Crystal record: InAlZn2 (P4/mmm)

InAlZn2 was built from InAlSn2 (P4/mmm) by replacing Sn by Zn.

The geometry is from PBEsol (our DFT code, 420 eV cutoff) under symmetry constraints. Values from the machine-learned potential PET-OMAD-S follow a separate relaxation.

Computing times, on virtual CPUs of a shared AMD EPYC server
Method | k-points | One run
PBEsol (our DFT code) | 12×12×5 | 19 s on 1 CPU
r2SCAN (our DFT code) | 12×12×5 | 11 s on 1 CPU
HSE06 (our DFT code) | 10×10×4 | 48 s on 2 CPUs
PET-OMAD-S | n/a | under 1 s on 1 CPU
One run is the wall time to compute the 4-atom cell from scratch, at fixed geometry with those k-points, plus any analysis of its bands, orbitals and charges, which differs between methods.

A machine-learned potential finds that this structure, once disturbed, distorts and gains at least 16 meV per atom. The plasma energy is the unscreened one, from the bands' slopes on the Fermi surface, which was sampled on a fine grid of its own, and not on the k-mesh. It is not the plasmon's energy, which is shifted by transitions between bands. Among metals that have been measured, Drude fits to optical data mostly come within 10% of such values for simple and noble metals. They are up to about 40% lower for transition metals and their compounds, and lower still for strongly correlated ones. The mean over directions is a root mean square. The product ρλ of resistivity and mean free path follows from the Fermi surface alone, which was sampled on a fine grid of its own, and not on the k-mesh. It assumes one mean free path λ for all electrons, and gives neither ρ nor λ by itself. The smaller it is, the less resistivity a thin film's or wire's surfaces add. As a guide to real films it is rough: among metals that have been measured, fits to resistivity against thickness match it for some, and are larger for most, at times tenfold. The mean over directions is a harmonic one.

The crystal is tetragonal (P4/mmm). Its primitive cell in extended XYZ format, in Å:
4
Lattice="2.9432 0 0 0 2.9432 0 0 0 8.0741" pbc="T T T"
Al 0 0 4.037
In 0 0 0
Zn 1.472 1.472 2.219
Zn 1.472 1.472 5.855

Property | Method and value
Formation energy (eV/atom) | PBEsol gives 0.101, PET-OMAD-S gives 0.091
Volume per atom (Å³) | PBEsol gives 17.49, PET-OMAD-S gives 17.58
Drude plasma energy (mean over directions), in eV | PBEsol gives 11.00
Resistivity times mean free path, ρλ (mean over directions), in 10⁻¹⁶ Ω m² | PBEsol gives 6.32

It has no band gap in PBEsol. It has none in HSE06 either. BEEF-vdW in the program VASP disagrees on the volume per atom, giving 19.10 Å³.

At 0 K, PBEsol finds almost no stiffness against one strain, though BEEF-vdW in the program VASP finds no imaginary vibration at the zone centre. In PBEsol it is unstable against its elements.